Relaxed structures from a DFT study of Co on Hf's site in HfO2 (P21/c)

They can include metastable forms and reference structures, such as a clean host or a free molecule. Learned potentials proposed many of the starting structures, and made any amorphous part.

A periodic cell (CoHf23O48, charge -1), relaxed in r2SCAN:
72
Lattice="5.9776 -5.1817 -5.2301 5.9776 5.1817 -5.2301 3.3847 0 10.4407" pbc="T T T"
O 8.486 0.878 -7.018
Hf 10.21 -0.222 -6.76
Hf 7.276 -2.87 -6.284
Hf 7.293 2.414 -6.306
O 8.998 -1.755 -6.008
O 10.838 1.261 -5.37
O 11.306 -1.272 -5.122
O 6.213 -1.219 -5.107
O 6.222 4.025 -5.109
O 7.939 -3.55 -4.36
O 8.027 1.742 -4.414
Hf 9.664 -2.436 -4.139
Hf 9.737 2.832 -4.147
Hf 6.859 0.233 -3.703
Hf 11.964 0.203 -3.722
O 8.569 -0.866 -3.426
O 5.368 -3.914 -2.776
O 10.389 1.335 -2.755
O 5.308 1.38 -2.728
O 5.791 -1.344 -2.501
O 10.879 -1.343 -2.506
O 5.888 3.888 -2.5
O 12.697 0.876 -1.853
O 7.619 -4.341 -1.812
O 2.508 0.857 -1.82
O 7.606 0.862 -1.803
Hf 4.219 -0.221 -1.537
Hf 9.329 -0.217 -1.537
Hf 14.463 -0.171 -1.537
Hf 6.432 -2.822 -1.125
Hf 6.445 2.387 -1.082
O 3.053 -1.724 -0.812
O 8.164 -1.742 -0.831
O 8.17 3.456 -0.801
O 4.869 1.247 -0.12
O 9.982 1.253 -0.125
O 5.363 -1.262 0.106
O 10.467 -1.252 0.117
O 7.189 -3.49 0.762
O 7.191 1.715 0.794
O 12.294 1.707 0.794
Hf 8.902 -2.386 1.069
Hf 8.903 2.821 1.088
Hf 6.009 0.22 1.507
Hf 11.12 0.214 1.535
O 2.609 -0.856 1.825
O 7.719 -0.887 1.798
O 12.833 -0.89 1.833
Co 0.998 0.12 1.829
O 7.707 4.303 1.8
O 9.587 -3.872 2.417
O 4.443 1.319 2.484
O 9.559 1.334 2.488
O 10.021 -1.354 2.733
O 4.923 -1.34 2.717
O 10.039 3.848 2.709
O 6.766 0.897 3.385
Hf 3.375 -0.227 3.69
Hf 8.465 -0.221 3.698
Hf 5.578 -2.813 4.137
Hf 5.599 2.385 4.129
O 7.238 -1.664 4.424
O 7.291 3.508 4.42
O 8.945 -3.75 4.889
O 4.028 1.263 5.072
O 9.115 1.289 5.091
O 4.494 -1.253 5.336
O 6.356 1.734 6.003
Hf 8.086 -2.433 6.279
Hf 8.098 2.889 6.283
Hf 5.197 0.224 6.714
O 6.886 -0.887 7.02

A periodic cell (CoHf23O48, charge -1, atomic moments summing to 2 μB), relaxed in r2SCAN:
72
Lattice="5.9776 -5.1817 -5.2301 5.9776 5.1817 -5.2301 3.3847 0 10.4407" pbc="T T T"
O 8.497 0.895 -7.038
Hf 10.207 -0.239 -6.766
Hf 7.295 -2.86 -6.283
Hf 7.283 2.416 -6.311
O 9.012 -1.724 -6.026
O 10.838 1.272 -5.381
O 11.323 -1.258 -5.114
O 6.21 -1.226 -5.109
O 6.196 3.959 -5.149
O 7.983 -3.462 -4.406
O 8.027 1.747 -4.412
Hf 9.685 -2.413 -4.15
Hf 9.74 2.825 -4.159
Hf 6.864 0.223 -3.707
Hf 11.97 0.209 -3.715
O 8.582 -0.856 -3.421
O 5.437 -3.945 -2.805
O 10.392 1.34 -2.762
O 5.304 1.319 -2.744
O 5.791 -1.373 -2.505
O 10.886 -1.331 -2.494
O 5.784 3.798 -2.476
O 2.518 0.861 -1.825
O 7.605 0.858 -1.805
O 12.7 0.874 -1.842
O 7.656 -4.314 -1.723
Hf 4.223 -0.231 -1.547
Hf 9.333 -0.213 -1.534
Hf 14.465 -0.187 -1.531
Hf 6.453 -2.815 -1.103
Hf 6.434 2.366 -1.087
O 3.04 -1.713 -0.796
O 8.164 -1.721 -0.808
O 8.166 3.446 -0.813
O 4.867 1.247 -0.127
O 9.987 1.258 -0.129
O 5.361 -1.26 0.108
O 10.466 -1.252 0.123
O 7.177 -3.458 0.803
O 7.186 1.717 0.804
O 12.304 1.708 0.781
Hf 8.907 -2.376 1.087
Hf 8.898 2.82 1.079
Hf 6.003 0.224 1.514
Hf 11.125 0.221 1.532
O 7.716 -0.877 1.801
O 12.825 -0.886 1.814
O 2.571 -0.821 1.82
Co 0.998 0.142 1.822
O 7.712 4.308 1.795
O 9.585 -3.872 2.427
O 4.439 1.328 2.485
O 9.552 1.338 2.483
O 4.892 -1.337 2.707
O 10.021 -1.34 2.734
O 10.042 3.849 2.698
O 6.757 0.891 3.39
Hf 3.375 -0.216 3.714
Hf 8.466 -0.218 3.694
Hf 5.576 -2.812 4.129
Hf 5.591 2.386 4.132
O 7.245 -1.67 4.42
O 7.272 3.503 4.416
O 8.979 -3.78 4.915
O 4.026 1.267 5.088
O 9.121 1.273 5.085
O 4.49 -1.25 5.331
O 6.35 1.72 6.001
Hf 8.087 -2.431 6.264
Hf 8.081 2.861 6.285
Hf 5.189 0.219 6.723
O 6.878 -0.901 7.022

A periodic cell (CoHf23O48, charge -1, atomic moments summing to 3.9 μB), relaxed in r2SCAN:
72
Lattice="5.9776 -5.1817 -5.2301 5.9776 5.1817 -5.2301 3.3847 0 10.4407" pbc="T T T"
O 8.47 0.872 -7.033
Hf 10.219 -0.215 -6.78
Hf 7.294 -2.825 -6.318
Hf 7.291 2.396 -6.305
O 9.015 -1.728 -6.026
O 10.849 1.253 -5.349
O 11.329 -1.259 -5.1
O 6.222 -1.248 -5.111
O 6.228 3.942 -5.121
O 8.006 -3.468 -4.423
O 8.043 1.717 -4.422
Hf 9.746 -2.377 -4.147
Hf 9.747 2.817 -4.15
Hf 6.863 0.216 -3.708
Hf 11.984 0.216 -3.703
O 8.58 -0.879 -3.417
O 5.296 -3.865 -2.722
O 5.303 1.313 -2.743
O 10.408 1.336 -2.739
O 5.8 -1.348 -2.504
O 10.895 -1.335 -2.496
O 5.744 3.794 -2.466
O 7.633 -4.293 -1.814
O 2.509 0.864 -1.813
O 7.614 0.871 -1.813
O 12.722 0.873 -1.821
Hf 4.221 -0.226 -1.542
Hf 9.327 -0.217 -1.529
Hf 14.47 -0.202 -1.519
Hf 6.431 -2.831 -1.115
Hf 6.428 2.375 -1.098
O 3.052 -1.731 -0.811
O 8.154 -1.721 -0.814
O 8.151 3.462 -0.81
O 4.863 1.254 -0.126
O 9.976 1.258 -0.125
O 5.354 -1.253 0.108
O 10.464 -1.252 0.112
O 7.187 -3.473 0.789
O 7.178 1.722 0.806
O 12.288 1.722 0.793
Hf 8.897 -2.377 1.07
Hf 8.895 2.819 1.079
Hf 6.004 0.217 1.514
Hf 11.116 0.225 1.528
Co 1.034 0.268 1.564
O 2.594 -0.871 1.808
O 7.718 -0.876 1.799
O 12.814 -0.874 1.796
O 7.721 4.31 1.806
O 9.568 -3.854 2.457
O 4.441 1.335 2.481
O 9.538 1.344 2.489
O 4.914 -1.336 2.717
O 10.022 -1.337 2.721
O 10.044 3.852 2.709
O 6.748 0.872 3.409
Hf 3.337 -0.212 3.678
Hf 8.463 -0.22 3.697
Hf 5.574 -2.807 4.136
Hf 5.59 2.378 4.142
O 7.28 -1.712 4.41
O 7.293 3.482 4.417
O 9.062 -3.858 5.022
O 4.017 1.261 5.091
O 9.117 1.259 5.097
O 4.489 -1.253 5.332
O 6.337 1.729 6.02
Hf 8.071 -2.426 6.3
Hf 8.078 2.859 6.311
Hf 5.172 0.217 6.728
O 6.874 -0.887 7.016

A periodic cell (CoHf23O48, charge +1, atomic moments summing to 1.9 μB), relaxed in r2SCAN:
72
Lattice="5.9776 -5.1817 -5.2301 5.9776 5.1817 -5.2301 3.3847 0 10.4407" pbc="T T T"
O 8.498 0.898 -7.034
Hf 10.172 -0.236 -6.75
Hf 7.306 2.407 -6.311
O 8.971 -1.774 -5.952
O 10.829 1.27 -5.387
O 11.308 -1.27 -5.124
O 6.223 -1.217 -5.123
O 6.236 4.088 -5.043
O 8.048 1.714 -4.422
O 7.807 -3.753 -4.307
Hf 9.757 2.779 -4.164
Hf 9.804 -2.369 -4.127
Hf 6.86 0.223 -3.706
Hf 12.005 0.217 -3.724
O 8.546 -0.948 -3.416
O 5.414 -3.923 -2.802
O 10.398 1.306 -2.767
O 5.323 1.394 -2.719
O 10.903 -1.355 -2.531
O 5.769 -1.34 -2.51
O 5.905 3.92 -2.5
O 12.713 0.896 -1.87
O 7.596 -4.391 -1.8
O 2.49 0.888 -1.79
O 7.623 0.851 -1.815
Hf 4.199 -0.206 -1.535
Hf 9.342 -0.223 -1.543
Hf 14.467 -0.154 -1.529
Hf 6.411 -2.782 -1.121
Hf 6.481 2.364 -1.084
O 8.163 -1.758 -0.852
O 3.04 -1.697 -0.774
O 8.176 3.459 -0.796
O 4.858 1.254 -0.112
O 9.988 1.257 -0.133
O 5.368 -1.271 0.1
O 10.468 -1.248 0.097
O 7.202 -3.501 0.721
O 7.186 1.713 0.788
O 12.312 1.695 0.777
Hf 8.896 -2.375 1.043
Hf 8.905 2.817 1.101
Hf 6.007 0.213 1.501
Hf 11.12 0.225 1.513
O 7.708 -0.891 1.792
Co 1.042 0.135 1.825
O 7.717 4.303 1.807
O 2.553 -0.89 1.883
O 12.822 -0.909 1.866
O 9.581 -3.851 2.4
O 4.394 1.305 2.47
O 9.565 1.331 2.482
O 4.883 -1.348 2.706
O 10.014 -1.332 2.708
O 10.034 3.856 2.742
O 6.747 0.906 3.37
Hf 3.426 -0.24 3.742
Hf 8.449 -0.195 3.688
Hf 5.582 -2.818 4.135
Hf 10.598 -2.808 4.059
Hf 5.617 2.394 4.146
O 7.225 -1.635 4.431
O 7.316 3.516 4.435
O 8.956 -3.711 4.867
O 4.042 1.265 5.07
O 9.123 1.31 5.092
O 4.499 -1.257 5.353
O 6.36 1.735 6.008
Hf 8.066 -2.406 6.256
Hf 8.093 2.885 6.292
Hf 5.19 0.228 6.727
O 6.868 -0.879 7.039

A periodic cell (CoHf23O48, charge +1, atomic moments summing to 3.8 μB), relaxed in r2SCAN:
72
Lattice="5.9776 -5.1817 -5.2301 5.9776 5.1817 -5.2301 3.3847 0 10.4407" pbc="T T T"
O 8.507 0.902 -7.035
Hf 10.181 -0.261 -6.762
Hf 7.245 -2.824 -6.336
Hf 7.288 2.417 -6.31
O 8.996 -1.753 -5.994
O 10.822 1.283 -5.383
O 11.318 -1.256 -5.119
O 6.215 -1.234 -5.118
O 6.202 3.959 -5.144
O 7.925 -3.529 -4.351
O 8.04 1.751 -4.391
Hf 9.79 2.745 -4.192
Hf 9.768 -2.381 -4.136
Hf 6.858 0.217 -3.705
Hf 12.008 0.196 -3.71
O 8.565 -0.902 -3.426
O 5.475 -3.914 -2.795
O 10.408 1.3 -2.763
O 5.31 1.349 -2.728
O 5.772 -1.354 -2.507
O 10.895 -1.363 -2.521
O 5.816 3.851 -2.497
O 7.609 0.842 -1.802
O 2.496 0.875 -1.79
O 12.712 0.862 -1.841
O 7.619 -4.362 -1.716
Hf 4.209 -0.205 -1.54
Hf 9.34 -0.22 -1.539
Hf 14.475 -0.193 -1.532
Hf 6.433 -2.763 -1.09
Hf 6.45 2.37 -1.099
O 8.174 -1.758 -0.839
O 3.04 -1.696 -0.766
O 8.181 3.448 -0.845
O 4.858 1.256 -0.114
O 9.989 1.26 -0.135
O 5.373 -1.258 0.098
O 10.464 -1.251 0.108
O 7.173 -3.461 0.783
O 7.179 1.732 0.796
O 12.305 1.708 0.781
Hf 8.903 -2.372 1.078
Hf 8.911 2.805 1.077
Hf 6.009 0.229 1.504
Hf 11.123 0.223 1.525
O 7.711 -0.874 1.788
O 12.819 -0.89 1.832
O 2.473 -0.784 1.801
Co 1.066 0.26 1.792
O 7.736 4.307 1.785
O 9.572 -3.851 2.439
O 4.386 1.297 2.483
O 9.55 1.336 2.486
O 4.829 -1.357 2.677
O 10.018 -1.331 2.722
O 10.05 3.849 2.7
O 6.726 0.875 3.39
Hf 8.457 -0.201 3.69
Hf 3.424 -0.221 3.762
Hf 5.584 -2.829 4.126
Hf 5.599 2.389 4.151
O 7.255 -1.684 4.406
O 7.287 3.493 4.415
O 9.006 -3.805 4.952
O 4.023 1.256 5.1
O 9.129 1.274 5.094
O 4.508 -1.252 5.327
O 6.343 1.73 6.016
Hf 8.064 -2.404 6.253
Hf 8.08 2.863 6.293
Hf 5.184 0.222 6.741
O 6.873 -0.884 7.028

A periodic cell (CoHf23O48, charge -3, atomic moments summing to 2 μB), relaxed in r2SCAN:
72
Lattice="5.9776 -5.1817 -5.2301 5.9776 5.1817 -5.2301 3.3847 0 10.4407" pbc="T T T"
O 8.434 0.824 -7.014
Hf 10.238 -0.206 -6.791
Hf 7.312 -2.866 -6.26
Hf 7.287 2.408 -6.313
O 9.032 -1.725 -6.059
O 10.854 1.225 -5.313
O 6.171 3.864 -5.24
O 11.348 -1.261 -5.11
O 6.231 -1.243 -5.115
O 8.026 -3.397 -4.42
O 8.031 1.741 -4.422
Hf 9.703 -2.392 -4.174
Hf 9.775 2.816 -4.147
Hf 6.865 0.222 -3.72
Hf 11.975 0.217 -3.699
O 8.604 -0.83 -3.432
O 5.299 1.309 -2.759
O 10.394 1.339 -2.72
O 5.154 -3.781 -2.635
O 5.829 -1.322 -2.52
O 10.888 -1.329 -2.491
O 5.73 3.769 -2.473
O 2.512 0.843 -1.83
O 12.697 0.848 -1.806
O 7.603 0.865 -1.811
Hf 4.222 -0.24 -1.561
O 7.647 -4.267 -1.55
Hf 9.325 -0.216 -1.528
Hf 14.478 -0.202 -1.527
Hf 6.411 -2.82 -1.101
Hf 6.409 2.37 -1.104
O 3.076 -1.765 -0.852
O 8.154 -1.7 -0.802
O 8.151 3.419 -0.832
O 4.866 1.241 -0.141
O 9.969 1.257 -0.122
O 5.369 -1.25 0.086
O 10.467 -1.246 0.118
O 7.173 1.726 0.807
O 12.271 1.734 0.804
O 7.135 -3.393 0.89
Hf 8.899 -2.387 1.077
Hf 8.896 2.818 1.059
Hf 5.999 0.208 1.518
Hf 11.119 0.22 1.534
O 2.735 -0.889 1.774
O 12.826 -0.858 1.772
O 7.751 -0.838 1.783
O 7.726 4.319 1.786
Co 1.044 0.204 1.856
O 9.578 -3.883 2.43
O 4.448 1.337 2.474
O 9.535 1.35 2.481
O 10.02 -1.36 2.724
O 5.032 -1.35 2.708
O 10.064 3.846 2.659
O 6.763 0.885 3.4
Hf 3.277 -0.222 3.615
Hf 8.471 -0.234 3.693
Hf 5.582 -2.801 4.129
Hf 5.576 2.372 4.131
O 7.268 -1.69 4.408
O 7.242 3.502 4.404
O 8.98 -3.805 4.939
O 9.113 1.237 5.087
O 4.041 1.271 5.095
O 4.476 -1.254 5.302
O 6.356 1.725 6.008
Hf 8.097 -2.452 6.299
Hf 8.088 2.871 6.278
Hf 5.171 0.214 6.698
O 6.888 -0.885 6.993

A periodic cell (CoHf23O48, charge -2, atomic moments summing to 3 μB), relaxed in r2SCAN:
72
Lattice="5.9776 -5.1817 -5.2301 5.9776 5.1817 -5.2301 3.3847 0 10.4407" pbc="T T T"
O 8.453 0.85 -7.021
Hf 10.228 -0.206 -6.779
Hf 7.316 -2.851 -6.274
Hf 7.289 2.399 -6.306
O 9.026 -1.723 -6.05
O 10.858 1.237 -5.328
O 6.202 3.906 -5.169
O 11.339 -1.263 -5.108
O 6.227 -1.246 -5.108
O 8.036 -3.438 -4.434
O 8.036 1.731 -4.421
Hf 9.708 -2.397 -4.163
Hf 9.753 2.832 -4.141
Hf 6.867 0.219 -3.71
Hf 11.972 0.213 -3.702
O 8.597 -0.845 -3.425
O 5.222 -3.827 -2.676
O 5.302 1.317 -2.747
O 10.404 1.346 -2.729
O 5.818 -1.336 -2.506
O 10.894 -1.327 -2.488
O 5.743 3.795 -2.48
O 7.632 -4.286 -1.773
O 2.517 0.853 -1.826
O 7.61 0.874 -1.809
O 12.716 0.871 -1.816
Hf 4.228 -0.234 -1.543
Hf 9.325 -0.214 -1.529
Hf 14.47 -0.202 -1.523
Hf 6.437 -2.843 -1.115
Hf 6.421 2.383 -1.099
O 3.061 -1.745 -0.828
O 8.159 -1.715 -0.809
O 8.15 3.456 -0.812
O 4.873 1.248 -0.134
O 9.975 1.259 -0.122
O 5.358 -1.251 0.106
O 10.466 -1.249 0.118
O 7.177 -3.454 0.818
O 7.181 1.724 0.806
O 12.28 1.731 0.803
Hf 8.903 -2.381 1.079
Hf 8.896 2.821 1.073
Hf 6.005 0.216 1.516
Hf 11.116 0.222 1.533
Co 0.924 0.193 1.586
O 2.66 -0.876 1.804
O 7.731 -0.864 1.795
O 12.818 -0.864 1.784
O 7.721 4.313 1.803
O 9.572 -3.866 2.458
O 4.455 1.34 2.482
O 9.537 1.347 2.488
O 4.968 -1.333 2.725
O 10.024 -1.348 2.727
O 10.052 3.85 2.692
O 6.76 0.88 3.408
Hf 3.315 -0.21 3.649
Hf 8.471 -0.229 3.699
Hf 5.579 -2.8 4.136
Hf 5.583 2.378 4.134
O 7.282 -1.709 4.41
O 7.27 3.492 4.412
O 9.036 -3.859 5.019
O 9.114 1.25 5.095
O 4.02 1.267 5.093
O 4.484 -1.25 5.324
O 6.34 1.727 6.014
Hf 8.085 -2.435 6.307
Hf 8.074 2.86 6.299
Hf 5.172 0.215 6.721
O 6.883 -0.887 7.009

A periodic cell (CoHf23O48, atomic moments summing to 1 μB), relaxed in r2SCAN:
72
Lattice="5.9776 -5.1817 -5.2301 5.9776 5.1817 -5.2301 3.3847 0 10.4407" pbc="T T T"
O 8.497 0.89 -7.019
Hf 10.189 -0.239 -6.745
Hf 7.25 -2.856 -6.309
Hf 7.296 2.415 -6.304
O 8.987 -1.764 -5.98
O 10.831 1.27 -5.377
O 11.301 -1.277 -5.119
O 6.214 -1.22 -5.106
O 6.228 4.041 -5.094
O 8.036 1.736 -4.409
O 7.896 -3.587 -4.312
Hf 9.755 2.793 -4.159
Hf 9.695 -2.422 -4.116
Hf 6.859 0.23 -3.695
Hf 11.983 0.199 -3.722
O 8.563 -0.882 -3.42
O 5.427 -3.935 -2.795
O 10.395 1.319 -2.76
O 5.314 1.395 -2.716
O 10.881 -1.36 -2.516
O 5.779 -1.349 -2.497
O 5.905 3.916 -2.506
O 12.7 0.873 -1.855
O 7.636 -4.339 -1.808
O 2.502 0.867 -1.8
O 7.607 0.854 -1.798
Hf 4.214 -0.213 -1.531
Hf 9.333 -0.219 -1.535
Hf 14.467 -0.169 -1.534
Hf 6.439 -2.806 -1.12
Hf 6.457 2.382 -1.074
O 3.047 -1.708 -0.784
O 8.168 -1.744 -0.83
O 8.181 3.453 -0.811
O 4.862 1.248 -0.106
O 9.987 1.255 -0.126
O 5.363 -1.268 0.109
O 10.47 -1.251 0.116
O 7.193 -3.495 0.752
O 7.191 1.717 0.794
O 12.303 1.699 0.791
Hf 8.902 -2.382 1.069
Hf 8.91 2.815 1.092
Hf 6.013 0.216 1.506
Hf 11.123 0.215 1.534
O 7.715 -0.89 1.802
Co 1.035 0.14 1.824
O 7.715 4.301 1.795
O 2.546 -0.857 1.851
O 12.831 -0.9 1.854
O 9.587 -3.865 2.421
O 4.426 1.3 2.486
O 9.561 1.33 2.489
O 10.021 -1.352 2.733
O 4.884 -1.349 2.708
O 10.04 3.847 2.719
O 6.758 0.893 3.386
Hf 3.407 -0.22 3.73
Hf 8.463 -0.214 3.699
Hf 5.582 -2.821 4.138
Hf 5.607 2.386 4.141
O 7.235 -1.661 4.429
O 7.3 3.506 4.424
O 8.948 -3.749 4.89
O 4.035 1.263 5.083
O 9.122 1.295 5.097
O 4.502 -1.254 5.345
O 6.361 1.734 6.008
Hf 8.08 -2.426 6.271
Hf 8.1 2.888 6.286
Hf 5.201 0.225 6.729
O 6.882 -0.887 7.033

A periodic cell (CoHf23O48, atomic moments summing to 2.9 μB), relaxed in r2SCAN:
72
Lattice="5.9776 -5.1817 -5.2301 5.9776 5.1817 -5.2301 3.3847 0 10.4407" pbc="T T T"
O 8.493 0.905 -7.04
Hf 10.192 -0.247 -6.765
Hf 7.264 -2.831 -6.328
Hf 7.287 2.418 -6.303
O 8.997 -1.735 -6.003
O 10.821 1.276 -5.378
O 11.312 -1.261 -5.101
O 6.215 -1.225 -5.118
O 6.22 4.003 -5.095
O 7.955 -3.512 -4.383
O 8.035 1.737 -4.405
Hf 9.749 2.789 -4.168
Hf 9.738 -2.388 -4.137
Hf 6.859 0.22 -3.707
Hf 11.987 0.202 -3.714
O 8.571 -0.885 -3.422
O 5.455 -3.928 -2.799
O 10.396 1.319 -2.759
O 5.306 1.322 -2.737
O 5.78 -1.361 -2.51
O 10.892 -1.35 -2.507
O 5.765 3.804 -2.458
O 7.62 -4.367 -1.785
O 2.506 0.874 -1.809
O 7.607 0.851 -1.801
O 12.709 0.872 -1.846
Hf 4.212 -0.216 -1.547
Hf 9.332 -0.219 -1.538
Hf 14.471 -0.179 -1.522
Hf 6.415 -2.787 -1.105
Hf 6.438 2.368 -1.094
O 8.164 -1.763 -0.847
O 3.041 -1.706 -0.783
O 8.168 3.459 -0.82
O 4.861 1.25 -0.119
O 9.983 1.257 -0.129
O 5.367 -1.267 0.098
O 10.456 -1.252 0.109
O 7.186 -3.488 0.757
O 7.18 1.725 0.805
O 12.305 1.704 0.779
Hf 8.9 -2.382 1.066
Hf 8.897 2.815 1.087
Hf 6.009 0.223 1.506
Hf 11.115 0.226 1.527
O 7.712 -0.884 1.788
O 12.808 -0.884 1.822
O 2.559 -0.824 1.846
Co 1.1 0.257 1.791
O 7.721 4.308 1.8
O 9.581 -3.856 2.424
O 4.415 1.313 2.482
O 9.543 1.341 2.488
O 4.887 -1.352 2.699
O 10.016 -1.337 2.722
O 10.042 3.855 2.716
O 6.741 0.881 3.39
Hf 3.424 -0.236 3.732
Hf 8.46 -0.207 3.692
Hf 5.583 -2.826 4.134
Hf 5.604 2.39 4.143
O 7.247 -1.673 4.416
O 7.297 3.499 4.424
O 8.986 -3.769 4.912
O 4.027 1.257 5.085
O 9.122 1.283 5.092
O 4.501 -1.259 5.337
O 6.348 1.733 6.014
Hf 8.076 -2.425 6.26
Hf 8.086 2.873 6.31
Hf 5.188 0.221 6.73
O 6.871 -0.897 7.026

A periodic cell (CoHf23O48, atomic moments summing to 4.8 μB), relaxed in r2SCAN:
72
Lattice="5.9776 -5.1817 -5.2301 5.9776 5.1817 -5.2301 3.3847 0 10.4407" pbc="T T T"
O 8.474 0.883 -7.034
Hf 10.214 -0.223 -6.78
Hf 7.286 -2.8 -6.34
Hf 7.3 2.391 -6.304
O 9.012 -1.73 -6.013
O 10.836 1.268 -5.353
O 6.223 -1.249 -5.115
O 11.333 -1.249 -5.099
O 6.231 3.985 -5.074
O 8.015 -3.496 -4.419
O 8.045 1.733 -4.407
Hf 9.77 2.792 -4.165
Hf 9.786 -2.36 -4.143
Hf 6.864 0.212 -3.706
Hf 11.998 0.217 -3.702
O 8.581 -0.892 -3.422
O 5.316 -3.873 -2.739
O 5.303 1.303 -2.74
O 10.418 1.329 -2.743
O 5.792 -1.349 -2.508
O 10.905 -1.341 -2.501
O 5.728 3.78 -2.457
O 7.605 -4.326 -1.849
O 2.504 0.873 -1.8
O 7.615 0.861 -1.813
O 12.732 0.88 -1.822
Hf 4.219 -0.218 -1.538
Hf 9.33 -0.22 -1.533
Hf 14.466 -0.201 -1.518
Hf 6.428 -2.821 -1.123
Hf 6.435 2.368 -1.101
O 3.051 -1.726 -0.802
O 8.158 -1.738 -0.83
O 8.156 3.46 -0.822
O 4.86 1.258 -0.121
O 9.977 1.258 -0.129
O 5.363 -1.255 0.105
O 10.461 -1.253 0.108
O 7.193 -3.486 0.763
O 7.174 1.725 0.808
O 12.29 1.721 0.789
Hf 8.892 -2.375 1.065
Hf 8.893 2.812 1.083
Hf 6.003 0.219 1.512
Hf 11.113 0.226 1.522
Co 1.073 0.27 1.52
O 7.709 -0.88 1.799
O 12.805 -0.877 1.805
O 2.557 -0.843 1.781
O 7.729 4.31 1.809
O 9.559 -3.844 2.466
O 4.419 1.329 2.482
O 9.538 1.342 2.488
O 4.873 -1.335 2.711
O 10.021 -1.33 2.716
O 10.041 3.852 2.731
O 6.737 0.869 3.409
Hf 3.349 -0.21 3.703
Hf 8.459 -0.211 3.695
Hf 5.573 -2.809 4.138
Hf 5.594 2.381 4.149
O 7.283 -1.714 4.411
O 7.31 3.473 4.424
O 9.093 -3.866 5.045
O 4.01 1.255 5.093
O 9.124 1.269 5.1
O 4.488 -1.253 5.339
O 6.325 1.732 6.029
Hf 8.06 -2.412 6.3
Hf 8.068 2.85 6.328
Hf 5.164 0.215 6.742
O 6.865 -0.884 7.023

A periodic cell (CoHf23O48, charge -3, atomic moments summing to 2 μB), relaxed in r2SCAN:
72
Lattice="5.9776 -5.1817 -5.2301 5.9776 5.1817 -5.2301 3.3847 0 10.4407" pbc="T T T"
O 8.419 0.845 -7.034
Hf 10.219 -0.19 -6.807
Hf 7.292 -2.847 -6.281
Hf 7.259 2.424 -6.331
O 9.01 -1.707 -6.081
O 10.822 1.248 -5.325
O 6.138 3.867 -5.274
O 6.207 -1.233 -5.132
O 11.325 -1.244 -5.131
O 8.005 -3.369 -4.438
O 7.999 1.766 -4.429
Hf 9.686 -2.369 -4.193
Hf 9.736 2.845 -4.159
Hf 6.84 0.233 -3.737
Hf 11.951 0.241 -3.721
O 8.585 -0.809 -3.456
Co 7.026 -4.858 -3.339
O 5.278 1.325 -2.776
O 5.15 -3.776 -2.659
O 10.364 1.358 -2.734
O 5.802 -1.311 -2.537
O 10.866 -1.311 -2.514
O 5.707 3.785 -2.492
O 2.491 0.861 -1.849
O 7.569 0.859 -1.818
O 12.668 0.857 -1.822
Hf 4.2 -0.224 -1.578
O 7.577 -4.331 -1.452
Hf 9.303 -0.201 -1.548
Hf 14.453 -0.189 -1.548
Hf 6.387 -2.809 -1.109
Hf 6.388 2.386 -1.126
O 3.046 -1.742 -0.863
O 8.152 3.396 -0.867
O 8.143 -1.716 -0.839
O 4.843 1.259 -0.157
O 9.949 1.269 -0.135
O 5.342 -1.233 0.066
O 10.442 -1.229 0.1
O 12.254 1.749 0.785
O 7.14 1.755 0.797
O 7.095 -3.343 0.905
Hf 8.873 2.832 1.038
Hf 8.874 -2.37 1.062
Hf 5.97 0.227 1.5
Hf 11.097 0.239 1.517
O 2.704 -0.845 1.762
O 7.735 -0.802 1.751
O 12.804 -0.844 1.756
O 7.708 4.346 1.754
O 9.557 -3.862 2.415
O 4.412 1.355 2.466
O 9.514 1.367 2.465
O 10.042 3.863 2.636
O 5.003 -1.333 2.689
O 9.996 -1.343 2.707
O 6.732 0.899 3.383
Hf 3.255 -0.207 3.615
Hf 8.445 -0.217 3.674
Hf 5.557 -2.786 4.109
Hf 5.551 2.393 4.116
O 7.248 -1.68 4.377
O 7.211 3.521 4.386
O 8.963 -3.798 4.923
O 9.09 1.245 5.068
O 4.017 1.288 5.081
O 4.456 -1.234 5.282
O 6.334 1.741 5.99
Hf 8.08 -2.443 6.28
Hf 8.069 2.887 6.26
Hf 5.152 0.229 6.684
O 6.868 -0.873 6.974

A periodic cell (CoHf23O48, charge -3, atomic moments summing to 2 μB), relaxed in r2SCAN:
72
Lattice="5.9776 -5.1817 -5.2301 5.9776 5.1817 -5.2301 3.3847 0 10.4407" pbc="T T T"
O 8.43 0.83 -7.033
Hf 10.232 -0.206 -6.796
Hf 7.329 -2.841 -6.318
Hf 7.281 2.416 -6.331
O 9.045 -1.717 -6.095
O 10.856 1.239 -5.322
O 6.153 3.835 -5.288
O 6.251 -1.246 -5.148
O 11.362 -1.249 -5.127
O 8.08 -3.36 -4.491
O 8.022 1.763 -4.429
Hf 9.747 -2.364 -4.197
Hf 9.743 2.863 -4.157
Hf 6.869 0.219 -3.741
Hf 11.98 0.244 -3.726
O 8.622 -0.812 -3.466
Co 6.884 -4.45 -3.408
O 5.31 1.313 -2.783
O 10.396 1.361 -2.737
O 5.108 -3.778 -2.638
O 5.831 -1.308 -2.54
O 10.899 -1.311 -2.521
O 5.698 3.775 -2.481
O 2.528 0.858 -1.862
O 7.601 0.854 -1.823
O 12.712 0.862 -1.833
Hf 4.238 -0.23 -1.582
Hf 9.332 -0.203 -1.557
Hf 14.484 -0.208 -1.554
O 7.596 -4.38 -1.512
Hf 6.426 -2.826 -1.125
Hf 6.423 2.387 -1.138
O 3.068 -1.744 -0.859
O 8.176 -1.73 -0.854
O 8.191 3.386 -0.867
O 4.879 1.259 -0.164
O 9.982 1.262 -0.14
O 5.364 -1.236 0.067
O 10.469 -1.236 0.088
O 7.17 1.749 0.795
O 12.288 1.741 0.775
O 7.145 -3.369 0.874
Hf 8.902 2.823 1.036
Hf 8.907 -2.375 1.05
Hf 6.003 0.222 1.493
Hf 11.13 0.234 1.507
O 7.759 -0.816 1.744
O 12.822 -0.848 1.744
O 7.741 4.34 1.749
O 2.73 -0.823 1.788
O 9.588 -3.863 2.414
O 4.449 1.358 2.463
O 9.535 1.361 2.462
O 10.077 3.859 2.63
O 5.03 -1.334 2.693
O 10.027 -1.345 2.692
O 6.76 0.884 3.384
Hf 3.304 -0.22 3.623
Hf 8.477 -0.221 3.667
Hf 5.59 -2.796 4.107
Hf 5.581 2.387 4.11
O 7.295 -1.7 4.374
O 7.23 3.518 4.377
O 9.03 -3.838 4.941
O 9.114 1.225 5.07
O 4.037 1.279 5.075
O 4.494 -1.242 5.28
O 6.356 1.737 5.984
Hf 8.119 -2.442 6.27
Hf 8.095 2.881 6.264
Hf 5.185 0.221 6.68
O 6.899 -0.878 6.97
